Relaxed structures: MoIr2Co

A uniaxial stress strained MoIr2Co along [100]. Positive strain is tensile. Indices refer to the conventional cell of the ordered crystal (Ama2). On the hexagonal axes of the simpler crystal in which Co and Ir aren't told apart, [100] is of the type <0001>. The atoms and the rest of the lattice relaxed, so that the only stress is the imposed one.

MoIr2Co (Ama2), spin-polarized, relaxed in PBEsol (VASP):
{"group": "Ama2", "cell": {"a": 4.282, "b": 9.314, "c": 5.349}, "sites": [["Co", "4b", 0.25, 0.4201, 0.2611], ["Ir", "4b", 0.25, 0.1637, 0.5167], ["Ir", "4b", 0.25, 0.418, 0.7594], ["Mo", "4b", 0.25, 0.1639, 0.9999]]}

MoIr2Co (Ama2), +1% uniaxial strain along [100], spin-polarized, relaxed in r2SCAN (VASP):
{"group": "Ama2", "cell": {"a": 4.376, "b": 9.399, "c": 5.363}, "sites": [["Co", "4b", 0.25, 0.4191, 0.2609], ["Ir", "4b", 0.25, 0.1652, 0.5164], ["Ir", "4b", 0.25, 0.4196, 0.7583], ["Mo", "4b", 0.25, 0.1654, 0.0014]]}

MoIr2Co (Ama2), +1% uniaxial strain along [100], spin-polarized, relaxed in PBEsol (VASP):
{"group": "Ama2", "cell": {"a": 4.325, "b": 9.293, "c": 5.333}, "sites": [["Co", "4b", 0.25, 0.4197, 0.2608], ["Ir", "4b", 0.25, 0.1639, 0.5162], ["Ir", "4b", 0.25, 0.4181, 0.7596], ["Mo", "4b", 0.25, 0.164, 0.0004]]}

MoIr2Co (Ama2), +2% uniaxial strain along [100], spin-polarized, relaxed in r2SCAN (VASP):
{"group": "Ama2", "cell": {"a": 4.42, "b": 9.384, "c": 5.348}, "sites": [["Co", "4b", 0.25, 0.4188, 0.2606], ["Ir", "4b", 0.25, 0.1653, 0.516], ["Ir", "4b", 0.25, 0.4198, 0.7586], ["Mo", "4b", 0.25, 0.1655, 0.0018]]}

MoIr2Co (Ama2), +2% uniaxial strain along [100], spin-polarized, relaxed in PBEsol (VASP):
{"group": "Ama2", "cell": {"a": 4.368, "b": 9.275, "c": 5.32}, "sites": [["Co", "4b", 0.25, 0.4192, 0.2607], ["Ir", "4b", 0.25, 0.1641, 0.5158], ["Ir", "4b", 0.25, 0.4184, 0.7597], ["Mo", "4b", 0.25, 0.1643, 0.0008]]}

MoIr2Co (Ama2), +3% uniaxial strain along [100], spin-polarized, relaxed in r2SCAN (VASP):
{"group": "Ama2", "cell": {"a": 4.463, "b": 9.37, "c": 5.334}, "sites": [["Co", "4b", 0.25, 0.4186, 0.2603], ["Ir", "4b", 0.25, 0.1655, 0.5157], ["Ir", "4b", 0.25, 0.42, 0.7589], ["Mo", "4b", 0.25, 0.1657, 0.0022]]}

MoIr2Co (Ama2), +3% uniaxial strain along [100], spin-polarized, relaxed in PBEsol (VASP):
{"group": "Ama2", "cell": {"a": 4.411, "b": 9.259, "c": 5.307}, "sites": [["Co", "4b", 0.25, 0.4184, 0.2605], ["Ir", "4b", 0.25, 0.1643, 0.5155], ["Ir", "4b", 0.25, 0.4186, 0.7598], ["Mo", "4b", 0.25, 0.1645, 0.0013]]}

MoIr2Co (Ama2), +3% uniaxial strain along [100], other dimensions held, spin-polarized, relaxed in r2SCAN (VASP):
{"group": "Ama2", "cell": {"a": 4.463, "b": 9.416, "c": 5.379}, "sites": [["Co", "4b", 0.25, 0.4186, 0.2605], ["Ir", "4b", 0.25, 0.1654, 0.5159], ["Ir", "4b", 0.25, 0.42, 0.7585], ["Mo", "4b", 0.25, 0.1658, 0.0021]]}

MoIr2Co (Ama2), +3% uniaxial strain along [100], other dimensions held, spin-polarized, relaxed in PBEsol (VASP):
{"group": "Ama2", "cell": {"a": 4.411, "b": 9.314, "c": 5.349}, "sites": [["Co", "4b", 0.25, 0.4186, 0.2607], ["Ir", "4b", 0.25, 0.1642, 0.5157], ["Ir", "4b", 0.25, 0.4187, 0.7596], ["Mo", "4b", 0.25, 0.1645, 0.001]]}
